Relaxed structures: BaZn

In BaZn, every Zn atom was replaced by Mg, Cu or Ga. Each began in the structure of BaZn, and the atoms and the lattice relaxed within its symmetry.

BaZn (Cmcm), relaxed in PBEsol (our DFT code):
{"group": "Cmcm", "cell": {"a": 5.17, "b": 11.216, "c": 4.532}, "sites": [["Ba", "4c", 0, 0.1496, 0.75], ["Zn", "4c", 0, 0.4534, 0.75]]}

BaZn (Cmcm), relaxed in optB88-vdW (VASP):
{"group": "Cmcm", "cell": {"a": 5.193, "b": 11.521, "c": 4.59}, "sites": [["Ba", "4c", 0, 0.1478, 0.75], ["Zn", "4c", 0, 0.4477, 0.75]]}

BaZn (Cmcm), relaxed in N12 (VASP):
{"group": "Cmcm", "cell": {"a": 5.168, "b": 11.619, "c": 4.605}, "sites": [["Ba", "4c", 0, 0.1471, 0.75], ["Zn", "4c", 0, 0.45, 0.75]]}

BaZn (Cmcm), relaxed in r2SCAN+SOC (our DFT code):
{"group": "Cmcm", "cell": {"a": 5.353, "b": 11.298, "c": 4.608}, "sites": [["Ba", "4c", 0, 0.1504, 0.75], ["Zn", "4c", 0, 0.4582, 0.75]]}

BaZn (Cmcm), relaxed in HSE06 (our DFT code):
{"group": "Cmcm", "cell": {"a": 5.393, "b": 11.638, "c": 4.678}, "sites": [["Ba", "4c", 0, 0.148, 0.75], ["Zn", "4c", 0, 0.4553, 0.75]]}

BaZn (Cmcm), relaxed in LDA (SIESTA):
{"group": "Cmcm", "cell": {"a": 4.815, "b": 11.042, "c": 4.532}, "sites": [["Ba", "4c", 0, 0.1501, 0.75], ["Zn", "4c", 0, 0.4513, 0.75]]}

BaMg (Cmcm), unstable to distortion according to a learned potential, relaxed in PBEsol (our DFT code):
{"group": "Cmcm", "cell": {"a": 4.1, "b": 13.836, "c": 5.663}, "sites": [["Ba", "4c", 0, 0.1561, 0.25], ["Mg", "4c", 0, 0.4377, 0.25]]}

BaMg (Cmcm), unstable to distortion according to a learned potential, relaxed in optB88-vdW (VASP):
{"group": "Cmcm", "cell": {"a": 4.301, "b": 13.76, "c": 5.648}, "sites": [["Ba", "4c", 0, 0.1538, 0.25], ["Mg", "4c", 0, 0.4367, 0.25]]}

BaMg (Cmcm), unstable to distortion according to a learned potential, relaxed in r2SCAN+SOC (our DFT code) (doubtful: it relaxed to a cell whose proportions differ from the given one's by over 8%):
{"group": "Cmcm", "cell": {"a": 4.598, "b": 13.609, "c": 5.694}, "sites": [["Ba", "4c", 0, 0.148, 0.25], ["Mg", "4c", 0, 0.4377, 0.25]]}

BaMg (Cmcm), unstable to distortion according to a learned potential, relaxed in HSE06 (our DFT code) (doubtful: it relaxed to a cell whose proportions differ from the given one's by over 8%):
{"group": "Cmcm", "cell": {"a": 4.519, "b": 13.785, "c": 5.738}, "sites": [["Ba", "4c", 0, 0.1476, 0.25], ["Mg", "4c", 0, 0.4373, 0.25]]}

BaMg (Cmcm), unstable to distortion according to a learned potential, relaxed in LDA (SIESTA):
{"group": "Cmcm", "cell": {"a": 3.872, "b": 13.661, "c": 5.523}, "sites": [["Ba", "4c", 0, 0.1595, 0.25], ["Mg", "4c", 0, 0.4374, 0.25]]}

BaCu (Cmcm), relaxed in PBEsol (our DFT code):
{"group": "Cmcm", "cell": {"a": 4.402, "b": 12.903, "c": 4.394}, "sites": [["Ba", "4c", 0, 0.1341, 0.75], ["Cu", "4c", 0, 0.4552, 0.75]]}

BaCu (Cmcm), relaxed in optB88-vdW (VASP):
{"group": "Cmcm", "cell": {"a": 4.514, "b": 12.506, "c": 4.518}, "sites": [["Ba", "4c", 0, 0.1366, 0.25], ["Cu", "4c", 0, 0.4471, 0.25]]}

BaCu (Cmcm), relaxed in N12 (VASP):
{"group": "Cmcm", "cell": {"a": 4.5, "b": 12.757, "c": 4.53}, "sites": [["Ba", "4c", 0, 0.1359, 0.25], ["Cu", "4c", 0, 0.4514, 0.25]]}

BaCu (Cmcm), relaxed in r2SCAN+SOC (our DFT code) (doubtful: it relaxed to a cell whose proportions differ from the given one's by over 8%):
{"group": "Cmcm", "cell": {"a": 4.421, "b": 14.175, "c": 4.429}, "sites": [["Ba", "4c", 0, 0.1291, 0.25], ["Cu", "4c", 0, 0.4619, 0.25]]}

BaCu (Cmcm), relaxed in HSE06 (our DFT code) (doubtful: it relaxed to a cell whose proportions differ from the given one's by over 8%):
{"group": "Cmcm", "cell": {"a": 4.491, "b": 14.225, "c": 4.543}, "sites": [["Ba", "4c", 0, 0.1291, 0.25], ["Cu", "4c", 0, 0.4595, 0.25]]}

BaCu (Cmcm), relaxed in LDA (SIESTA):
{"group": "Cmcm", "cell": {"a": 4.371, "b": 12.215, "c": 4.324}, "sites": [["Ba", "4c", 0, 0.1396, 0.75], ["Cu", "4c", 0, 0.4517, 0.75]]}

BaGa (Cmcm), relaxed in PBEsol (our DFT code):
{"group": "Cmcm", "cell": {"a": 5.222, "b": 11.179, "c": 4.506}, "sites": [["Ba", "4c", 0, 0.1462, 0.75], ["Ga", "4c", 0, 0.4479, 0.75]]}

BaGa (Cmcm), relaxed in optB88-vdW (VASP):
{"group": "Cmcm", "cell": {"a": 5.205, "b": 11.566, "c": 4.564}, "sites": [["Ba", "4c", 0, 0.1447, 0.75], ["Ga", "4c", 0, 0.4442, 0.75]]}

BaGa (Cmcm), relaxed in r2SCAN+SOC (our DFT code):
{"group": "Cmcm", "cell": {"a": 5.314, "b": 11.47, "c": 4.564}, "sites": [["Ba", "4c", 0, 0.1456, 0.75], ["Ga", "4c", 0, 0.449, 0.75]]}

BaGa (Cmcm), relaxed in HSE06 (our DFT code):
{"group": "Cmcm", "cell": {"a": 5.31, "b": 11.674, "c": 4.607}, "sites": [["Ba", "4c", 0, 0.145, 0.75], ["Ga", "4c", 0, 0.4489, 0.75]]}

BaGa (Cmcm), relaxed in LDA (SIESTA) (doubtful: it relaxed to a cell whose proportions differ from the given one's by over 8%):
{"group": "Cmcm", "cell": {"a": 4.971, "b": 11.599, "c": 4.404}, "sites": [["Ba", "4c", 0, 0.1464, 0.75], ["Ga", "4c", 0, 0.444, 0.75]]}

BaCu (Cmcm), held on the lattice of BaZn, relaxed in PBEsol (our DFT code):
{"group": "Cmcm", "cell": {"a": 5.17, "b": 11.217, "c": 4.532}, "sites": [["Ba", "4c", 0, 0.1428, 0.75], ["Cu", "4c", 0, 0.457, 0.75]]}

BaCu (Cmcm), held on the lattice of BaZn, relaxed in optB88-vdW (VASP):
{"group": "Cmcm", "cell": {"a": 5.191, "b": 11.52, "c": 4.591}, "sites": [["Ba", "4c", 0, 0.1415, 0.75], ["Cu", "4c", 0, 0.4504, 0.75]]}

BaCu (Cmcm), held on the lattice of BaZn, relaxed in N12 (VASP):
{"group": "Cmcm", "cell": {"a": 5.167, "b": 11.618, "c": 4.606}, "sites": [["Ba", "4c", 0, 0.1413, 0.75], ["Cu", "4c", 0, 0.4537, 0.75]]}

BaCu (Cmcm), held on the lattice of BaZn, relaxed in r2SCAN+SOC (our DFT code):
{"group": "Cmcm", "cell": {"a": 5.352, "b": 11.294, "c": 4.609}, "sites": [["Ba", "4c", 0, 0.1444, 0.75], ["Cu", "4c", 0, 0.4605, 0.75]]}

BaCu (Cmcm), held on the lattice of BaZn, relaxed in HSE06 (our DFT code):
{"group": "Cmcm", "cell": {"a": 5.392, "b": 11.641, "c": 4.679}, "sites": [["Ba", "4c", 0, 0.1426, 0.75], ["Cu", "4c", 0, 0.4552, 0.75]]}

BaCu (Cmcm), held on the lattice of BaZn, relaxed in LDA (SIESTA):
{"group": "Cmcm", "cell": {"a": 4.815, "b": 11.041, "c": 4.532}, "sites": [["Ba", "4c", 0, 0.1445, 0.75], ["Cu", "4c", 0, 0.4549, 0.75]]}
